Fe2AuNi4 (Imm2)

Fe2AuNi4 was built from Fe2PtNi4 (Imm2; itself made from Ni by substitution) by replacing Pt by Au.

The DFT code relaxed the cell in PBEsol, with the DFT code's soft PAW datasets, plane waves to 420 eV, Gaussian smearing of 0.1 eV. That geometry also served for the hybrid HSE06. A copy was also relaxed with the machine-learned potential PET-OMat-S.

Computing times, on virtual CPUs of a shared AMD EPYC server
Method | k-points | One run
PBEsol | 14×14×14 | 4.3 min on 2 CPUs
r2SCAN | 14×14×14 | 1.9 min on 4 CPUs
HISS | 11×11×11 | 2.9 min on 16 CPUs
HSE06 | 11×11×11 | 2.6 min on 16 CPUs
PET-OMat-S | n/a | under 1 s on 1 CPU
PBEsol+DMFT (w2dynamics) | 14×14×14 | not given
One run is the wall time to compute the 7-atom cell from scratch, at fixed geometry with those k-points, plus any analysis of its bands, orbitals and charges, which differs between methods. DMFT's k-points and times are for primitive cells, which can have fewer atoms, and one run covers its bands and all the iterations of its loop.

HSE06 tends to make a metal's bands too wide and its moments too large, so a GGA is often nearer to measurement. The density of states is a broadened average over interpolated bands, and can be 20% or more from the value at the Fermi level itself. Bulk Fe2AuNi4 was computed with parallel spins. At its relaxed geometry under PBEsol, one antiparallel start ends within 15 meV per magnetic atom, so the true order is left open.

The crystal is orthorhombic (Imm2). Its primitive cell in extended XYZ format, in Å:
7
Lattice="-2.5744 0 0 0 3.5218 0 1.2872 -1.7609 -9.01" pbc="T T T"
Fe -1.287 1.761 -4.08
Fe -1.287 1.761 -6.492
Ni -1.287 1.761 -8.911
Ni -1.287 1.761 -1.063
Ni 0 0 -5.249
Ni 0 0 -7.687
Au 0 0 -2.558

At 0 K, PET-OMat-S finds no imaginary vibration in a supercell of 56 atoms. In PBEsol it is unstable against its elements.

Formation energy (eV/atom): PBEsol gives 0.043, PET-OMat-S gives 0.032
Spin moment per atom (μB): PBEsol gives 1.12, HSE06 gives 1.34
Volume per atom (Å³): PBEsol gives 11.67, PET-OMat-S gives 12.14
Bulk modulus (GPa): PET-OMat-S gives 86
Density of states at E_F (states/eV per atom): PBEsol gives 1.07, HSE06 gives 0.31

It has no band gap in PBEsol, and the states at the Fermi level are mainly Ni d and Fe d. It has none in HISS or HSE06 either. The force field EAM disagrees on the bulk modulus, giving 139 GPa. Dynamical mean-field theory (PBEsol+DMFT in w2dynamics; U = 6.6 eV and J = 0.82 eV on Fe d; U = 8.5 eV and J = 0.93 eV on Ni d) describes the paramagnet at 600 K. Such results depend on U and J. The paramagnet is a bad metal, in which d electrons of Fe scatter too strongly to form quasiparticles, so it has no mass enhancement. It has unscreened d moments of up to 2.4 μB.